Relaxed structures: LaAlO3

Shear strain was applied to LaAlO3 between [110] and [001]. The strain is the decrease of the right angle between them, in hundredths of a radian. Indices refer to the conventional cell of the ordered crystal (I4/mcm). Only the atoms relaxed in the strained cells.

LaAlO3 (I4/mcm), relaxed in r2SCAN (VASP):
{"group": "I4/mcm", "cell": {"a": 5.349, "c": 7.603}, "sites": [["Al", "4c", 0, 0, 0], ["La", "4b", 0, 0.5, 0.25], ["O", "4a", 0, 0, 0.25], ["O", "8h", 0.2242, 0.2758, 0]]}

LaAlO3 (I4/mcm), +1.5% shear strain between [110] and [001], relaxed in r2SCAN (VASP):
{"group": "C2/m", "cell": {"a": 7.564, "b": 7.564, "c": 5.322, "beta": 134.42}, "sites": [["Al", "4e", 0.25, 0.25, 0], ["La", "4i", 0.2496, 0.5, 0.4995], ["O", "4g", 0, 0.2711, 0], ["O", "4h", 0, 0.2675, 0.5], ["O", "4i", 0.2119, 0, 0.9654]]}

LaAlO3 (I4/mcm), +1.5% shear strain between [110] and [001], relaxed in PBEsol (VASP):
{"group": "C2/m", "cell": {"a": 7.537, "b": 7.537, "c": 5.309, "beta": 134.35}, "sites": [["Al", "4e", 0.25, 0.25, 0], ["La", "4i", 0.2491, 0.5, 0.4991], ["O", "4g", 0, 0.2763, 0], ["O", "4h", 0, 0.269, 0.5], ["O", "4i", 0.2057, 0, 0.963]]}

LaAlO3 (I4/mcm), +3% shear strain between [110] and [001], relaxed in r2SCAN (VASP):
{"group": "C2/m", "cell": {"a": 7.565, "b": 7.564, "c": 5.282, "beta": 133.99}, "sites": [["Al", "4e", 0.25, 0.25, 0], ["La", "4i", 0.2499, 0, 0.5001], ["O", "4g", 0, 0.2716, 0], ["O", "4h", 0, 0.2686, 0.5], ["O", "4i", 0.21, 0, 0.963]]}

LaAlO3 (I4/mcm), +3% shear strain between [110] and [001], relaxed in PBEsol (VASP):
{"group": "C2/m", "cell": {"a": 7.538, "b": 7.537, "c": 5.269, "beta": 133.92}, "sites": [["Al", "4e", 0.25, 0.25, 0], ["La", "4i", 0.2496, 0.5, 0.4994], ["O", "4g", 0, 0.2757, 0], ["O", "4h", 0, 0.2713, 0.5], ["O", "4i", 0.2037, 0, 0.9579]]}

LaAlO3 (I4/mcm), +4.5% shear strain between [110] and [001], relaxed in r2SCAN (VASP):
{"group": "C2/m", "cell": {"a": 7.566, "b": 7.564, "c": 5.242, "beta": 133.56}, "sites": [["Al", "4e", 0.25, 0.25, 0], ["La", "4i", 0.2493, 0, 0.4996], ["O", "4g", 0, 0.2716, 0], ["O", "4h", 0, 0.2691, 0.5], ["O", "4i", 0.2092, 0, 0.9615]]}

LaAlO3 (I4/mcm), +4.5% shear strain between [110] and [001], relaxed in PBEsol (VASP):
{"group": "C2/m", "cell": {"a": 7.539, "b": 7.537, "c": 5.229, "beta": 133.49}, "sites": [["Al", "4e", 0.25, 0.25, 0], ["La", "4i", 0.2499, 0, 0.5002], ["O", "4g", 0, 0.2755, 0], ["O", "4h", 0, 0.2736, 0.5], ["O", "4i", 0.2015, 0, 0.9532]]}
